Crystal record: Ni5Au3In4 (P3m1)

Ni5Au3In4 was derived from Ni5Ag3In4 (P3m1; itself made from Ni2In by substitution) by replacing Ag by Au.

Method
r2SCAN: meta-GGA DFT (VASP), gave the structure
PBEsol: plane-wave DFT (VASP), relaxed for itself
PET-OMat-S: machine-learned potential, relaxed for itself

Computing times, on virtual CPUs of a shared Intel Xeon server
Method | k-points | One run
r2SCAN (VASP) | 8×8×3 | 3.1 min on 8 CPUs
PBEsol (VASP) | 8×8×3 | 1.7 min on 4 CPUs
r2SCAN-L (VASP) | 8×8×3 | 3.1 min on 16 CPUs
PET-OMat-S | n/a | under 1 s on 1 CPU
One run is the wall time to compute the 12-atom cell from scratch, at fixed geometry with those k-points, plus any analysis of its bands, orbitals and charges, which differs between methods.

A machine-learned potential finds that this structure, once disturbed, distorts and gains at least 30 meV per atom. The properties listed below are for a state with no moment on Ni. The density of states is a broadened average over interpolated bands, and can be 20% or more from the value at the Fermi level itself.

Structure
The crystal is trigonal (P3m1). Its primitive cell in fractional coordinates:
a, b, c = 4.387, 4.387, 11.29 Å; α, β, γ = 90°, 90°, 120°
Ni 0 0 0.2755
Ni 0.6667 0.3333 0.4149
Ni 0 0 0.7439
Ni 0 0 0.4954
Ni 0.6667 0.3333 0.8924
Au 0 0 0.9807
Au 0.3333 0.6667 0.091
Au 0.3333 0.6667 0.5829
In 0.6667 0.3333 0.1778
In 0.3333 0.6667 0.3484
In 0.6667 0.3333 0.6586
In 0.3333 0.6667 0.8385

Properties
Property | Method and value
Formation energy (eV/atom) | r2SCAN gives −0.027, PBEsol gives −0.049, PET-OMat-S gives −0.028
Volume per atom (Å³) | r2SCAN gives 15.68, PBEsol gives 15.32, PET-OMat-S gives 16.13
Density of states within 0.4 eV of E_F (states/eV per atom) | r2SCAN gives 0.58, PBEsol gives 0.61

It has no band gap in r2SCAN, and the states at the Fermi level are mainly Ni d.

Stability
At 0 K, PET-OMat-S finds it unstable against strain.